Relaxed structures: Sr2GaSbP

Films of Sr2GaSbP with (100) faces were cut to different thicknesses. Each has the bulk's composition, and bare surfaces. Indices refer to the conventional cell of the ordered crystal (P21/m). The in-plane lattice was held at the bulk's, and all atoms relaxed.

The (100) surface of Sr2GaSbP (P21/m), 7.0 Å film, relaxed in r2SCAN:
10
Lattice="4.4442 0 0 0 9.7117 0 0 0 17.6903" pbc="T T F"
P 1.111 1.348 6.353
Sr 3.333 3.325 7.019
Sr 3.333 9.08 7.018
Sb 1.111 6.201 7.568
Ga 1.111 1.343 8.65
Ga 3.333 6.205 9.04
Sb 3.333 1.348 10.123
Sr 1.111 4.224 10.672
Sr 1.111 8.181 10.672
P 3.333 6.201 11.337

The (100) surface of Sr2GaSbP (P21/m), 7.0 Å film, relaxed in PBEsol:
10
Lattice="4.4107 0 0 0 9.4888 0 0 0 17.6903" pbc="T T F"
P 1.103 1.315 6.337
Sr 3.308 3.263 7.029
Sr 3.308 8.856 7.03
Sb 1.103 6.059 7.587
Ga 1.103 1.315 8.628
Ga 3.308 6.06 9.062
Sb 3.308 1.316 10.103
Sr 1.103 4.112 10.661
Sr 1.103 8.008 10.661
P 3.308 6.061 11.354

The (100) surface of Sr2GaSbP (P21/m), 13.9 Å film, relaxed in r2SCAN:
20
Lattice="4.4442 0 0 0 9.7117 0 0 0 24.652" pbc="T T F"
P 1.111 1.33 6.368
Sr 3.333 9.042 6.941
Sr 3.333 3.332 6.987
Sb 1.111 6.065 7.432
Ga 1.111 1.382 8.658
Ga 3.333 6.483 8.918
Sb 3.333 1.407 10.134
Sr 1.111 8.204 10.654
Sr 1.111 4.163 10.811
P 3.333 6.094 11.181
P 1.111 9.003 13.471
Sr 3.333 1.222 13.841
Sr 3.333 6.893 13.998
Sb 1.111 3.979 14.518
Ga 1.111 8.614 15.734
Ga 3.333 4.003 15.994
Sb 3.333 9.032 17.22
Sr 1.111 2.053 17.665
Sr 1.111 6.056 17.711
P 3.333 4.056 18.284

The (100) surface of Sr2GaSbP (P21/m), 13.9 Å film, relaxed in PBEsol:
20
Lattice="4.4107 0 0 0 9.4888 0 0 0 24.652" pbc="T T F"
P 1.103 1.269 6.386
Sr 3.308 3.234 7.036
Sr 3.308 8.806 7.016
Sb 1.103 5.933 7.494
Ga 1.103 1.362 8.675
Ga 3.308 6.231 8.973
Sb 3.308 1.311 10.169
Sr 1.103 7.99 10.656
Sr 1.103 4.01 10.841
P 3.308 5.927 11.233
P 1.103 8.824 13.419
Sr 3.308 1.252 13.811
Sr 3.308 6.761 13.996
Sb 1.103 3.951 14.483
Ga 1.103 8.52 15.679
Ga 3.308 3.9 15.977
Sb 3.308 8.818 17.158
Sr 1.103 2.028 17.616
Sr 1.103 5.945 17.636
P 3.308 3.993 18.266

The (100) surface of Sr2GaSbP (P21/m), 20.9 Å film, relaxed in r2SCAN (doubtful: the cells may differ in a second way, such as a distortion that only some of them made, so their differences needn't come from the stated change):
30
Lattice="4.4442 0 0 0 9.7117 0 0 0 31.6137" pbc="T T F"
P 1.111 1.781 6.276
Sr 3.333 3.798 6.875
Sr 3.333 9.571 6.888
Sb 1.111 6.725 7.316
Ga 1.111 2.164 8.564
Ga 3.333 6.636 8.788
Sb 3.333 1.565 10.041
Sr 1.111 8.535 10.6
Sr 1.111 4.422 10.883
P 3.333 6.449 11.04
Sr 3.333 1.374 13.54
P 1.111 9.029 13.503
Sr 3.333 7.008 13.989
Sb 1.111 4.277 14.378
Ga 3.333 3.474 15.85
Ga 1.111 9.461 15.764
Sb 3.333 8.657 17.235
Sr 1.111 5.927 17.625
Sr 1.111 1.849 18.074
P 3.333 3.905 18.111
P 1.111 6.485 20.573
Sr 3.333 8.513 20.73
Sr 3.333 4.399 21.014
Sb 1.111 1.657 21.572
Ga 1.111 6.298 22.825
Ga 3.333 1.058 23.05
Sb 3.333 6.209 24.297
Sr 1.111 3.364 24.725
Sr 1.111 9.136 24.739
P 3.333 1.442 25.337

The (100) surface of Sr2GaSbP (P21/m), 20.9 Å film, relaxed in PBEsol:
30
Lattice="4.4107 0 0 0 9.4888 0 0 0 31.6137" pbc="T T F"
P 1.103 1.363 6.392
Sr 3.308 3.351 7.029
Sr 3.308 8.94 7.044
Sb 1.103 6.115 7.502
Ga 1.103 1.647 8.674
Ga 3.308 6.225 8.974
Sb 3.308 1.312 10.172
Sr 1.103 8.067 10.664
Sr 1.103 4.069 10.876
P 3.308 6.023 11.231
P 1.103 8.689 13.487
Sr 3.308 1.23 13.703
Sr 3.308 6.736 14.04
Sb 1.103 3.986 14.399
Ga 1.103 9.071 15.73
Ga 3.308 3.567 15.884
Sb 3.308 8.651 17.214
Sr 1.103 5.902 17.574
Sr 1.103 1.918 17.91
P 3.308 3.949 18.127
P 1.103 6.614 20.383
Sr 3.308 8.569 20.738
Sr 3.308 4.57 20.95
Sb 1.103 1.837 21.442
Ga 1.103 6.413 22.64
Ga 3.308 1.502 22.94
Sb 3.308 6.523 24.112
Sr 1.103 3.697 24.57
Sr 1.103 9.286 24.585
P 3.308 1.785 25.222
